Relaxed structures: BeGeS3

Biaxial strain was applied to BeGeS3 in the (0001) plane. Positive strain is tensile. Indices refer to the conventional cell of the ordered crystal (R3m). The atoms and the rest of the lattice relaxed, so that the only stress is the imposed one.

BeGeS3 (R3m), -0.8% biaxial strain in the (0001) plane, relaxed in PBE+D3(BJ) (VASP):
{"group": "R3m", "cell": {"a": 3.395, "c": 27.557}, "sites": [["Be", "3a", 0, 0, 0.5665], ["Ge", "3a", 0, 0, 0.4002], ["S", "3a", 0, 0, 0.016], ["S", "3a", 0, 0, 0.233], ["S", "3a", 0, 0, 0.7842]]}

BeGeS3 (R3m), -1.6% biaxial strain in the (0001) plane, relaxed in PBE+D3(BJ) (VASP):
{"group": "R3m", "cell": {"a": 3.368, "c": 27.638}, "sites": [["Be", "3a", 0, 0, 0.4335], ["Ge", "3a", 0, 0, 0.5998], ["S", "3a", 0, 0, 0.2157], ["S", "3a", 0, 0, 0.767], ["S", "3a", 0, 0, 0.984]]}

BeGeS3 (R3m), -2.4% biaxial strain in the (0001) plane, relaxed in PBE+D3(BJ) (VASP):
{"group": "R3m", "cell": {"a": 3.34, "c": 27.714}, "sites": [["Be", "3a", 0, 0, 0.5665], ["Ge", "3a", 0, 0, 0.4002], ["S", "3a", 0, 0, 0.0159], ["S", "3a", 0, 0, 0.233], ["S", "3a", 0, 0, 0.7844]]}

BeGeS3 (R3m), -2.4% biaxial strain in the (0001) plane, other dimensions held, relaxed in PBE+D3(BJ) (VASP):
{"group": "R3m", "cell": {"a": 3.34, "c": 27.473}, "sites": [["Be", "3a", 0, 0, 0.5668], ["Ge", "3a", 0, 0, 0.4001], ["S", "3a", 0, 0, 0.0154], ["S", "3a", 0, 0, 0.2329], ["S", "3a", 0, 0, 0.7848]]}
